Relaxed structures: CoNiCu2Al6

Films of CoNiCu2Al6 with (11-20) faces were cut to different thicknesses. Each has the bulk's composition, and bare surfaces. The in-plane lattice was held at the bulk's, and all atoms relaxed.

The (11-20) surface of CoNiCu2Al6 (P3m1), 4.0 Å film, relaxed in PBEsol:
20
Lattice="9.8209 0 0 0 6.9984 0 0 0 15.0203" pbc="T T F"
Al 5.028 5.71 6.383
Al 9.713 5.907 6.398
Al 1.701 1.185 6.519
Cu 4.193 1.177 6.501
Cu 0.707 3.495 6.496
Al 3.211 3.472 6.504
Al 6.688 1.243 6.611
Ni 9.134 1.251 6.613
Al 8.044 3.471 6.565
Co 5.594 3.416 6.714
Co 5.594 6.915 8.307
Al 6.688 4.742 8.409
Ni 9.134 4.751 8.407
Al 1.701 4.685 8.501
Cu 4.193 4.676 8.519
Cu 0.707 6.994 8.524
Al 3.211 6.971 8.516
Al 8.044 6.97 8.455
Al 5.028 2.211 8.637
Al 9.713 2.408 8.622

The (11-20) surface of CoNiCu2Al6 (P3m1), 6.1 Å film, relaxed in PBEsol:
30
Lattice="9.8209 0 0 0 6.9984 0 0 0 17.0405" pbc="T T F"
Al 9.653 5.88 6.431
Al 1.702 1.199 6.478
Cu 4.203 1.169 6.543
Cu 0.684 3.498 6.523
Al 3.225 3.48 6.454
Al 8.012 3.486 6.497
Al 5.142 5.765 6.476
Al 6.69 1.221 6.584
Ni 9.127 1.199 6.594
Co 5.604 3.458 6.579
Al 5.106 2.33 8.52
Al 9.64 2.365 8.52
Al 1.712 4.635 8.52
Al 6.657 4.629 8.52
Cu 4.161 4.671 8.52
Ni 9.126 4.73 8.52
Cu 0.729 6.973 8.52
Al 3.204 6.994 8.52
Co 5.598 6.957 8.52
Al 8.028 6.98 8.52
Ni 9.127 1.199 10.447
Cu 4.203 1.169 10.497
Al 6.69 1.221 10.457
Cu 0.684 3.498 10.518
Co 5.604 3.458 10.462
Al 8.012 3.486 10.543
Al 1.702 1.199 10.562
Al 3.225 3.48 10.587
Al 5.142 5.765 10.564
Al 9.653 5.88 10.61

The (11-20) surface of CoNiCu2Al6 (P3m1), 8.1 Å film, relaxed in PBEsol:
40
Lattice="9.8209 0 0 0 6.9984 0 0 0 19.0608" pbc="T T F"
Al 9.667 5.891 6.425
Al 1.697 1.197 6.481
Cu 0.674 3.491 6.516
Al 3.233 3.481 6.459
Al 8.005 3.502 6.483
Al 5.141 5.737 6.471
Cu 4.21 1.193 6.554
Al 6.689 1.238 6.568
Ni 9.129 1.208 6.587
Co 5.602 3.447 6.605
Al 9.613 2.348 8.526
Al 6.666 4.635 8.51
Al 1.715 4.659 8.464
Ni 9.123 4.702 8.528
Al 3.203 6.982 8.469
Co 5.601 6.976 8.473
Al 8.015 6.985 8.481
Al 5.162 2.335 8.575
Cu 4.165 4.646 8.562
Cu 0.719 6.995 8.562
Cu 4.165 1.147 10.499
Ni 9.123 1.203 10.533
Cu 0.719 3.496 10.499
Al 5.162 5.834 10.486
Al 9.613 5.848 10.535
Al 6.666 1.135 10.551
Al 1.715 1.16 10.597
Al 3.203 3.482 10.592
Co 5.601 3.477 10.587
Al 8.015 3.486 10.58
Cu 4.21 4.693 12.506
Al 6.689 4.738 12.492
Ni 9.129 4.707 12.474
Co 5.602 6.946 12.456
Cu 0.674 6.99 12.545
Al 8.005 0.002 12.578
Al 5.141 2.238 12.59
Al 9.667 2.392 12.636
Al 1.697 4.696 12.58
Al 3.233 6.98 12.602
